Computed properties of Ag4Ti2S2Te3Se (P1)

Ag4Ti2S2Te3Se was modelled from Ag2SnSSe2 (Cmc21) by replacing 75% of the Se by Te in an ordered pattern, then replacing Sn by Ti.

Method
Structure relaxed by PBEsol in a DFT program. Relaxed separately: the machine-learned potential PET-OMat-S, r2SCAN and the hybrid HSE06.

Computing times, on virtual CPUs of a shared AMD EPYC server
Method | k-points | One run
PBEsol | 5×5×4 | 2.8 min on 1 CPU
r2SCAN | 5×5×4 | 81 s on 2 CPUs
HSE06 | 5×5×4 | 1.9 min on 8 CPUs
HISS | 5×5×4 | 2 min on 8 CPUs
PET-OMat-S | n/a | under 1 s on 1 CPU
One run is the wall time to compute the 12-atom cell from scratch, at fixed geometry with those k-points, plus any analysis of its bands, orbitals and charges, which differs between methods.

Spin-orbit coupling is left out of the properties listed below, though the crystal holds Te. The formation energy's elemental references include the S8 molecule.

Structure
The crystal is triclinic (P1). Its primitive cell in extended XYZ format, in Å:
12
Lattice="6.1016 -3.4822 0.036 6.1145 3.5045 0.0205 0.0325 -0.0169 6.8837" pbc="T T T"
S 6.103 0.979 1.479
S 6.188 -1.02 4.954
Te 2.098 -1.035 4.136
Te 10.131 1.053 0.731
Te 10.142 -1.022 4.188
Se 2.02 1.086 0.699
Ag 7.631 2.072 6.738
Ag 4.66 -1.923 3.254
Ag 4.558 1.873 6.714
Ag 7.639 -1.942 3.18
Ti 6.127 0.983 3.817
Ti 6.188 -1.069 0.41

Properties
Property | PBEsol | PET-OMat-S | r2SCAN | HSE06
Band gap (eV) | 0.00 | n/a | 0.39 | n/a
Formation energy (eV/atom) | −0.426 | −0.470 | −0.566 | −0.572
Volume per atom (Å³) | 24.48 | 27.56 | 26.93 | 27.43
Bulk modulus (GPa) | n/a | 39 | 35 | n/a
Harmonic-mean electron mass (m_e) | n/a | n/a | 0.705 | n/a
Harmonic-mean hole mass (m_e) | n/a | n/a | 0.57 | n/a

It has no band gap in PBEsol.

Stability
At 0 K, PBEsol finds no imaginary vibration at the zone centre.